EuZn3Al7 (R-3c)

The starting structure is that of GdAu3Al7 (R-3c), with Gd replaced by Eu, and Au replaced by Zn.

VASP relaxed the atoms and the lattice in PBE+U, with PBE PAW potentials (Al, Zn, Eu), a 520 eV cutoff, Gaussian smearing of 0.1 eV, U = 6 eV on Eu f and 4×4×4 k-points along the computed cell's own vectors. The spins are collinear and spin–orbit coupling is left out, so no moment has an orbital part. An atom's moment is the part within a sphere round it, so the atoms' moments needn't add up to the cell's. In a test, a search of spin orders like the one below ended with antiparallel spins for three in four known antiferromagnets, and with parallel ones for seven in eight ferromagnets.

Computing times, on virtual CPUs of a shared Intel Xeon server
Method | k-points | Work | Runs | Total CPU time
PBE+U (VASP) | 4×4×4 | 1 cell of 22 atoms, relaxed | 3 | 7.1 h
A total includes any relaxation, mostly from another method's geometry, and further runs for band edges, spin states, other properties or references, whose cells and meshes can differ.

The PBE+U formation energy is against the pure elements, each relaxed by the same method, and has no fitted corrections. In a test on known compounds, such values lay typically 0.05 eV per atom from measured enthalpies, and over 0.18 in one case of ten. It doesn't show whether the crystal is stable against other compounds.

The crystal is trigonal, R-3c (No. 167, hexagonal axes), with a = 8.211 Å, c = 20.785 Å. These and the sites are of the conventional cell, and the computed one has 22 atoms.

Element | Site | Position | Spin moment in PBE+U (μB)
Al | 36f | 0.0125, 0.2061, 0.1361 | 0.00
Al | 6a | 0, 0, 1/4 | 0.00
Zn | 18e | 0, 0.3177, 1/4 | 0.00
Eu | 6b | 0, 0, 0 | 6.70

Net spin moment of the 22-atom cell: PBE+U gives 14.22 μB
Formation energy: PBE+U gives −0.103 eV/atom
Volume: PBE+U gives 18.39 Å³ per atom

In PBE+U the state given has parallel spins, and no gap or one of under 0.1 eV. Its spins started with sizes of 7 μB on Eu. The crystal was first relaxed from a start with parallel spins, and one other pattern of signs was then tried at that geometry. The first state is the one given. The other had antiparallel spins that cancel, and lay 8 meV per atom of Eu above it. So small a difference leaves the true order open. The relaxation kept the symmetry of the atoms and their starting spins. Any distortions of under 0.02 Å were then averaged out.